Relaxed structures: LaCoAs2

In LaCoAs2, one Co atom in 8 was replaced by Fe or Cu. All runs used one cell of 32 atoms, in which the atoms and the lattice relaxed.

LaCoAs2 (C2/m), spin-polarized, relaxed in r2SCAN:
{"group": "C2/m", "cell": {"a": 5.743, "b": 5.743, "c": 10.291, "beta": 106.19}, "sites": [["As", "4e", 0.25, 0.25, 0], ["As", "4i", 0.191, 0.5, 0.382], ["Co", "4h", 0, 0.25, 0.5], ["La", "4i", 0.1179, 0, 0.2358]]}

LaCoAs2 (C2/m), spin-polarized, relaxed in PBEsol:
{"group": "C2/m", "cell": {"a": 5.584, "b": 5.584, "c": 10.369, "beta": 105.61}, "sites": [["As", "4e", 0.25, 0.25, 0], ["As", "4i", 0.1882, 0.5, 0.3765], ["Co", "4h", 0, 0.2499, 0.5], ["La", "4i", 0.1179, 0, 0.2356]]}

Fe substituting for Co in LaCoAs2 (C2/m), 1 in 8, spin-polarized, relaxed in r2SCAN (doubtful: the cells may differ in a second way, such as a distortion that only some of them made, so their differences needn't come from the stated change):
32
Lattice="0.0002 -8.1068 0.0016 8.1068 -0.0002 -0.0016 -2.0286 -2.0286 9.9959" pbc="T T T"
As 4.218 -6.089 0
As 7.946 -6.087 0.002
As 6.089 -4.218 0
As 2.019 -3.889 0.003
As 0.155 -2.022 0.003
La 4.056 -8.118 2.344
La 4.056 -4.045 2.334
La 0.003 -8.108 2.375
La 0.001 -4.049 2.376
As 1.974 -6.076 3.71
As 6.149 -6.076 3.723
As 2.029 -2.028 3.849
As 6.067 -2.029 3.818
Co 2.063 -8.063 4.997
Co 6.037 -8.066 4.998
Co 0.009 -6.08 5.016
Fe 4.059 -6.087 4.998
Co 2.065 -4.093 4.998
Co 6.034 -4.092 4.998
Co -0.012 -2.016 4.998
Co 4.052 -2.038 4.98
As 0 -4.057 6.147
As 0.001 -8.095 6.178
As 4.048 -8.178 6.273
As 4.047 -4.002 6.286
La 2.021 -2.03 7.62
La 6.08 -2.031 7.62
La 2.017 -6.085 7.662
La 6.089 -6.085 7.652
As 4.058 -9.975 9.994
As 1.86 -4.048 9.993
As -0.007 -2.184 9.993

Fe substituting for Co in LaCoAs2 (C2/m), 1 in 8, spin-polarized, relaxed in PBEsol (doubtful):
32
Lattice="0 -7.8189 -0.0005 7.8189 0 0.0005 -1.954 -1.954 10.127" pbc="T T T"
As 0.003 -5.862 0.002
As 1.949 -3.913 0.002
As 5.87 -3.908 0.002
As 7.817 -1.957 0.005
La 0.001 -7.82 2.389
La 3.91 -7.821 2.382
La 0 -3.907 2.394
La 3.91 -3.906 2.379
As 1.962 -5.864 3.802
As 5.857 -5.864 3.802
As 1.96 -1.954 3.787
As 5.859 -1.954 3.787
Co 1.95 -7.824 5.064
Co 5.87 -7.824 5.063
Co 0 -5.863 5.068
Fe 3.909 -5.863 5.063
Co 1.95 -3.904 5.063
Co 5.87 -3.904 5.063
Co 0 -1.954 5.063
Co 3.909 -1.954 5.059
As 0 -7.813 6.34
As 3.91 -7.811 6.325
As 0 -3.914 6.34
As 3.91 -3.916 6.325
La 1.952 -5.864 7.748
La 5.867 -5.864 7.745
La 1.953 -1.954 7.733
La 5.865 -1.955 7.738
As 0.003 -9.771 10.122
As 1.954 -7.824 10.125
As 1.959 -3.903 10.125
As 3.908 -1.957 10.125

Cu substituting for Co in LaCoAs2 (C2/m), 1 in 8, spin-polarized, relaxed in r2SCAN (doubtful: the cells may differ in a second way, such as a distortion that only some of them made, so their differences needn't come from the stated change):
32
Lattice="0.0007 -8.1627 0.002 8.1627 -0.0007 -0.002 -2.043 -2.043 9.9004" pbc="T T T"
As 6.116 -7.989 0.002
As 6.132 -4.27 0.002
As 0.184 -2.045 0
As 3.907 -2.028 0.001
As 2.045 -0.184 0
La 4.078 -4.082 2.342
La -0.002 -8.165 2.362
La 4.08 -8.164 2.366
La -0.001 -4.076 2.378
As 1.987 -6.123 3.651
As 6.179 -6.123 3.691
As 2.042 -2.04 3.821
As 6.114 -2.041 3.783
Co 0.011 -6.129 4.945
Co 6.079 -4.105 4.945
Co 2.062 -8.122 4.956
Co 6.098 -8.141 4.95
Cu 4.074 -6.116 4.95
Co 2.078 -4.121 4.95
Co 4.086 -2.054 4.956
Co -0.009 -2.034 4.95
As -0.002 -8.157 6.118
As -0.003 -4.085 6.08
As 4.08 -8.222 6.209
As 4.08 -4.03 6.25
La 6.121 -6.123 7.534
La 2.033 -2.042 7.522
La 6.122 -2.041 7.538
La 2.039 -6.121 7.558
As 2.227 -8.175 9.898
As 5.946 -8.159 9.899
As -0.015 -5.95 9.899

Cu substituting for Co in LaCoAs2 (C2/m), 1 in 8, spin-polarized, relaxed in PBEsol:
32
Lattice="-0.0002 -7.9192 -0.0001 7.9192 0.0002 0.0001 -1.9797 -1.9797 9.9893" pbc="T T T"
As 5.934 -7.84 0.004
As 4.04 -5.938 0.002
As 3.884 -1.979 0.005
As 1.983 -0.082 0.009
La -0.001 -7.919 2.352
La 3.96 -7.916 2.373
La 0 -3.959 2.355
La 3.959 -3.963 2.365
As 1.93 -5.939 3.73
As 5.988 -5.938 3.741
As 5.943 -1.981 3.743
As 1.977 -1.981 3.755
Co 5.973 -7.952 4.995
Co 1.947 -7.946 4.994
Co 0.002 -5.943 5.023
Cu 3.954 -5.934 4.995
Co 1.954 -3.933 4.995
Co 5.966 -3.926 4.995
Co -0.003 -1.976 4.995
Co 3.963 -1.982 4.967
As 3.958 -7.967 6.248
As 0.001 -7.922 6.246
As 0.001 -3.956 6.234
As 3.959 -3.91 6.26
La 1.983 -5.938 7.624
La 5.936 -5.939 7.616
La 1.979 -1.979 7.634
La 5.939 -1.978 7.637
As 5.86 -7.913 9.986
As 3.958 -6.02 9.987
As -0.001 -5.864 9.984
As -1.897 -3.963 9.98
